Crystal record: Pd7AuAl8 (Cm)

Pd7AuAl8 was built from AuAl (P21/m) by replacing 87.5% of the Au by Pd in an ordered pattern.

How was it computed?
Structure relaxed by r2SCAN in the program VASP. Relaxed separately: the machine-learned potential PET-OMat-S and BEEF-vdW (VASP).

Computing times, on virtual CPUs of a shared Intel Xeon server
Method | k-points | One run
r2SCAN (VASP) | 6×6×6 | 5 min on 16 CPUs
BEEF-vdW (VASP) | 6×6×6 | 2.3 min on 16 CPUs
PET-OMat-S | n/a | under 1 s on 1 CPU
One run is the wall time to compute the 16-atom cell from scratch, at fixed geometry with those k-points, plus any analysis of its bands, orbitals and charges, which differs between methods.

BEEF-vdW is a GGA with nonlocal correlation for dispersion forces, fitted with surface chemistry in mind. The density of states is a broadened average over interpolated bands, and can be 20% or more from the value at the Fermi level itself.

What does the calculation predict?
Method | Formation energy (eV/atom) | Volume per atom (Å³) | Bulk modulus (GPa) | Density of states within 0.4 eV of E_F (states/eV per atom)
r2SCAN | −0.704 | 15.51 | n/a | 0.35
PET-OMat-S | −0.697 | 15.89 | 114 | n/a
BEEF-vdW | −0.640 | 16.08 | n/a | 0.38

It has no band gap in r2SCAN, and the states at the Fermi level are mainly Pd d and Pd p. The force field EAM has no result, as it relaxes the crystal to another structure.

What is known of its stability?
At 0 K, PET-OMat-S finds no imaginary vibration in a supercell of 64 atoms.

Where are the atoms?
data_Pd7AuAl8
_symmetry_space_group_name_H-M 'Cm'
_symmetry_Int_Tables_number 8
_cell_length_a 12.02
_cell_length_b 6.255
_cell_length_c 8.919
_cell_angle_alpha 90
_cell_angle_beta 132.24
_cell_angle_gamma 90
loop_
_atom_site_label
_atom_site_fract_x
_atom_site_fract_y
_atom_site_fract_z
Al1 0.2423 0.256 0.5534
Al2 0.0047 0 0.4452
Al3 0.5007 0 0.4353
Al4 0.1939 0.244 0.9485
Al5 0.0591 0 0.054
Al6 0.5621 0 0.0631
Pd1 0.4756 0.2538 0.192
Pd2 0.2756 0 0.8068
Pd3 0.7745 0 0.8079
Pd4 0.2826 0.2506 0.3075
Au1 0.4675 0 0.693
Pd5 0.9671 0 0.6921